Crystal record: NaLiCa6N2 (P-6m2)

This crystal was modelled from NaLiBa6N2 (P-6m2; itself made from NaBa3N by substitution) by replacing Ba by Ca.

We optimised the atoms and lattice with plane-wave PBEsol in VASP, keeping the symmetry. We then ran r2SCAN (VASP) on the result. For comparison we relaxed it with the machine-learned potential PET-OMAD-S.

Computing times, on virtual CPUs of a shared server
Method | k-points | One run
PBEsol (VASP) | 4×4×5 | 2.7 min on 1 CPU
r2SCAN (VASP) | 4×4×5 | 8.6 min on 1 CPU
PET-OMAD-S | n/a | under 1 s on 1 CPU
One run is the wall time to compute the 10-atom cell from scratch, at fixed geometry with those k-points, plus any analysis of its bands, orbitals and charges, which differs between methods.

The density of states is a broadened average over interpolated bands, and can be 20% or more from the value at the Fermi level itself.

The crystal is hexagonal (P-6m2). Its primitive cell in JSON:
{"lattice_angstrom": [[3.6281, -6.284, 0.0], [3.6281, 6.284, 0.0], [0.0, 0.0, 6.1525]], "species": ["Li", "N", "N", "Na", "Ca", "Ca", "Ca", "Ca", "Ca", "Ca"], "fractional": [[0.3333, 0.6667, 0.5], [0.6667, 0.3333, 0.7509], [0.6667, 0.3333, 0.2491], [0.0, 0.0, 0.0], [0.3779, 0.1889, 0.5], [0.5208, 0.4792, 0.0], [0.8111, 0.6221, 0.5], [0.5208, 0.0417, 0.0], [0.9583, 0.4792, 0.0], [0.8111, 0.1889, 0.5]]}

At 0 K, PET-OMAD-S finds no imaginary vibration in a supercell of 80 atoms.

Property | Method and value
Formation energy (eV/atom) | PBEsol gives −0.488, PET-OMAD-S gives −0.500
Volume per atom (Å³) | PBEsol gives 28.05, PET-OMAD-S gives 28.14
Bulk modulus (GPa) | PET-OMAD-S gives 22
Density of states within 0.4 eV of E_F (states/eV per atom) | PBEsol gives 0.55, r2SCAN gives 0.50

It has no band gap in PBEsol.